Relaxed structures: Zn3SSe2

In Zn3SSe2, every Zn atom was replaced by Cd or Hg. Each began in the structure of Zn3SSe2, and the atoms and the lattice relaxed within its symmetry.

Zn3SSe2 (P31m), relaxed in r2SCAN (our DFT code):
{"group": "P31m", "cell": {"a": 6.814, "c": 6.462}, "sites": [["S", "2b", "1/3", "2/3", 0.3757], ["Se", "1a", 0, 0, 0.3752], ["Se", "3c", 0, 0.6629, 0.8734], ["Zn", "1a", 0, 0, 0.9967], ["Zn", "2b", "1/3", "2/3", 0.0137], ["Zn", "3c", 0, 0.655, 0.493]]}

Zn3SSe2 (P31m), relaxed in PBEsol (our DFT code):
{"group": "P31m", "cell": {"a": 6.773, "c": 6.425}, "sites": [["S", "2b", "1/3", "2/3", 0.3759], ["Se", "1a", 0, 0, 0.3754], ["Se", "3c", 0, 0.6628, 0.8732], ["Zn", "1a", 0, 0, 0.9966], ["Zn", "2b", "1/3", "2/3", 0.0141], ["Zn", "3c", 0, 0.6547, 0.4928]]}

Zn3SSe2 (P31m), relaxed in HSE06 (our DFT code):
{"group": "P31m", "cell": {"a": 6.861, "c": 6.497}, "sites": [["S", "2b", "1/3", "2/3", 0.3759], ["Se", "1a", 0, 0, 0.3755], ["Se", "3c", 0, 0.663, 0.8737], ["Zn", "1a", 0, 0, 0.9965], ["Zn", "2b", "1/3", "2/3", 0.0132], ["Zn", "3c", 0, 0.6552, 0.4929]]}

Zn3SSe2 (P31m), relaxed in r2SCAN0 (our DFT code):
{"group": "P31m", "cell": {"a": 6.815, "c": 6.457}, "sites": [["S", "2b", "1/3", "2/3", 0.3758], ["Se", "1a", 0, 0, 0.3754], ["Se", "3c", 0, 0.663, 0.8736], ["Zn", "1a", 0, 0, 0.9966], ["Zn", "2b", "1/3", "2/3", 0.0131], ["Zn", "3c", 0, 0.6554, 0.4931]]}

Zn3SSe2 (P31m), relaxed in vdW-DF-cx (SIESTA):
{"group": "P31m", "cell": {"a": 6.87, "c": 6.516}, "sites": [["S", "2b", "1/3", "2/3", 0.3764], ["Se", "1a", 0, 0, 0.3753], ["Se", "3c", 0, 0.6624, 0.8731], ["Zn", "1a", 0, 0, 0.9957], ["Zn", "2b", "1/3", "2/3", 0.0156], ["Zn", "3c", 0, 0.6542, 0.4919]]}

Cd3SSe2 (P31m), relaxed in r2SCAN (our DFT code):
{"group": "P31m", "cell": {"a": 7.413, "c": 6.976}, "sites": [["Cd", "1a", 0, 0, 0.996], ["Cd", "2b", "1/3", "2/3", 0.0118], ["Cd", "3c", 0, 0.6566, 0.4924], ["S", "2b", "1/3", "2/3", 0.3773], ["Se", "1a", 0, 0, 0.3768], ["Se", "3c", 0, 0.6632, 0.8739]]}

Cd3SSe2 (P31m), relaxed in PBEsol (our DFT code):
{"group": "P31m", "cell": {"a": 7.345, "c": 6.919}, "sites": [["Cd", "1a", 0, 0, 0.9961], ["Cd", "2b", "1/3", "2/3", 0.0123], ["Cd", "3c", 0, 0.6563, 0.4923], ["S", "2b", "1/3", "2/3", 0.3773], ["Se", "1a", 0, 0, 0.3768], ["Se", "3c", 0, 0.6631, 0.8736]]}

Cd3SSe2 (P31m), relaxed in HSE06 (our DFT code):
{"group": "P31m", "cell": {"a": 7.425, "c": 6.986}, "sites": [["Cd", "1a", 0, 0, 0.996], ["Cd", "2b", "1/3", "2/3", 0.0116], ["Cd", "3c", 0, 0.6566, 0.4925], ["S", "2b", "1/3", "2/3", 0.3772], ["Se", "1a", 0, 0, 0.3768], ["Se", "3c", 0, 0.6633, 0.8741]]}

Cd3SSe2 (P31m), relaxed in r2SCAN0 (our DFT code):
{"group": "P31m", "cell": {"a": 7.387, "c": 6.947}, "sites": [["Cd", "1a", 0, 0, 0.9959], ["Cd", "2b", "1/3", "2/3", 0.0114], ["Cd", "3c", 0, 0.6567, 0.4925], ["S", "2b", "1/3", "2/3", 0.3773], ["Se", "1a", 0, 0, 0.3769], ["Se", "3c", 0, 0.6633, 0.8741]]}

Cd3SSe2 (P31m), relaxed in vdW-DF-cx (SIESTA):
{"group": "P31m", "cell": {"a": 7.4, "c": 6.978}, "sites": [["Cd", "1a", 0, 0, 0.9966], ["Cd", "2b", "1/3", "2/3", 0.0128], ["Cd", "3c", 0, 0.6559, 0.4923], ["S", "2b", "1/3", "2/3", 0.3773], ["Se", "1a", 0, 0, 0.377], ["Se", "3c", 0, 0.6632, 0.8732]]}

Hg3SSe2 (P31m), relaxed in PBEsol (our DFT code):
{"group": "P31m", "cell": {"a": 7.403, "c": 6.99}, "sites": [["Hg", "1a", 0, 0, 0.9947], ["Hg", "2b", "1/3", "2/3", 0.0135], ["Hg", "3c", 0, 0.6569, 0.4922], ["S", "2b", "1/3", "2/3", 0.3778], ["Se", "1a", 0, 0, 0.3758], ["Se", "3c", 0, 0.6628, 0.8735]]}

Hg3SSe2 (P31m), relaxed in HSE06 (our DFT code):
{"group": "P31m", "cell": {"a": 7.46, "c": 7.046}, "sites": [["Hg", "1a", 0, 0, 0.995], ["Hg", "2b", "1/3", "2/3", 0.0125], ["Hg", "3c", 0, 0.6573, 0.4929], ["S", "2b", "1/3", "2/3", 0.3772], ["Se", "1a", 0, 0, 0.3756], ["Se", "3c", 0, 0.6631, 0.8738]]}
